Crystal record: Mn4Co3AgO12 (R-3)

The starting structure is that of NaV4Mn3O12 (R-3), with Mn replaced by Co, V replaced by Mn, and Na replaced by Ag.

VASP relaxed the atoms and the lattice in PBE+U, with PBE PAW potentials (O, Mn_pv, Co, Ag), a 520 eV cutoff, Gaussian smearing of 0.05 eV, U = 3.9 eV on Mn d, U = 3.32 eV on Co d and 5×5×5 k-points along the computed cell's own vectors. r2SCAN was run once at that geometry, with no U, from the same starting spins. The spins are collinear and spin–orbit coupling is left out, so no moment has an orbital part. An atom's moment is the part within a sphere round it, so the atoms' moments needn't add up to the cell's. In a test, such moments on V to Ni lay typically 0.2 to 0.4 μB from measured ordered moments. In a test, a search of spin orders like the one below ended with antiparallel spins for three in four known antiferromagnets, and with parallel ones for seven in eight ferromagnets.

Computing times, on virtual CPUs of a shared server
Method | k-points | Work | Runs | Total CPU time
PBE+U (VASP) | 5×5×5 | 1 cell of 20 atoms, relaxed | 16 | 26 h
r2SCAN (VASP) | 5×5×5 | 1 cell of 20 atoms, fixed geometry | 1 | 60 min
A total includes any relaxation, mostly from another method's geometry, and further runs for band edges, spin states, other properties or references, whose cells and meshes can differ.

In a metal, r2SCAN tends to overstate moments. The PBE+U formation energy is against the pure elements, each relaxed by the same method but with no U on Mn or Co. It includes the fitted corrections of Wang et al. (2021) that the Materials Project uses: −0.687 eV for each O, −1.668 eV for each Mn and −1.638 eV for each Co. In a test on known compounds, such values lay typically 0.05 eV per atom from measured enthalpies, and over 0.18 in one case of ten. It doesn't show whether the crystal is stable against other compounds.

The crystal is trigonal, R-3 (No. 148, hexagonal axes), with a = 10.488 Å, c = 6.346 Å. These and the sites are of the conventional cell, and the computed one has 20 atoms.

Element | Site | Position | Spin moment in PBE+U (μB) | Spin moment in r2SCAN (μB)
O | 18f | 0.1714, 0.0166, 0.3389 | −0.10 | 0.00
O | 18f | 0.2189, 0.2635, 0.0933 | −0.11 | 0.00
Mn | 3b | 0, 0, 1/2 | 3.71 | 3.44
Mn | 9d | 0, 1/2, 1/2 | 3.62 | 3.33
Co | 9e | 0, 1/2, 0 | 2.11 | 2.00
Ag | 3a | 0, 0, 0 | −0.02 | 0.04

Net spin moment of the 20-atom cell: PBE+U gives 20.00 μB, r2SCAN gives 20.00 μB
Formation energy: PBE+U gives −1.485 eV/atom
Volume: PBE+U gives 10.07 Å³ per atom

In PBE+U the state given has parallel spins, and no gap or one of under 0.1 eV. Its spins started with sizes of 5 μB on Mn and 4 μB on Co. The crystal was first relaxed from a start with parallel spins, and two other patterns of signs were then tried at that geometry. The first state is the one given. The nearest other had antiparallel spins that don't cancel, with a net moment of 8.00 μB for this cell, and lay 17 meV per atom of Co or Mn above it. An order that wasn't tried may lie lower. The relaxation kept the symmetry of the atoms and their starting spins. Any distortions of under 0.02 Å were then averaged out.